InPbTeF (P4/nmm)

This crystal was modelled from AgPbTeF (P4/nmm) by replacing Ag by In.

Method
PBEsol: plane-wave DFT (VASP), gave the structure
SevenNet-l3i5: machine-learned potential, relaxed for itself

Computing times, on virtual CPUs of a shared Intel Xeon server
Method | k-points | One run
PBEsol (VASP) | 8×8×4 | 3.5 min on 2 CPUs
HSE06 (VASP) | 5×5×2 | 9.7 min on 16 CPUs
SevenNet-l3i5 | n/a | under 1 s on 1 CPU
One run is the wall time to compute the 8-atom cell from scratch, at fixed geometry with those k-points, plus any analysis of its bands, orbitals and charges, which differs between methods.

A machine-learned potential finds that this structure, once disturbed, distorts and gains at least 49 meV per atom. The density of states is a broadened average over interpolated bands, and can be 20% or more from the value at the Fermi level itself.

Properties
Formation energy (eV/atom): PBEsol gives −0.889, SevenNet-l3i5 gives −0.966
Volume per atom (Å³): PBEsol gives 24.84, SevenNet-l3i5 gives 26.65
Density of states at E_F (states/eV per atom): PBEsol gives 0.44

It has no band gap in PBEsol.

Stability
At 0 K, SevenNet-l3i5 finds it unstable, with imaginary vibration at the zone centre (down to 28i cm⁻¹).

Structure
The crystal is tetragonal (P4/nmm). Its primitive cell in JSON:
{"lattice_angstrom": [[4.198, 0.0, 0.0], [0.0, 4.198, 0.0], [0.0, 0.0, 11.2772]], "species": ["F", "F", "In", "In", "Te", "Te", "Pb", "Pb"], "fractional": [[0.0, 0.0, 0.5], [0.5, 0.5, 0.5], [0.0, 0.0, 0.0], [0.5, 0.5, 0.0], [0.5, 0.0, 0.7677], [0.0, 0.5, 0.2323], [0.5, 0.0, 0.3709], [0.0, 0.5, 0.6291]]}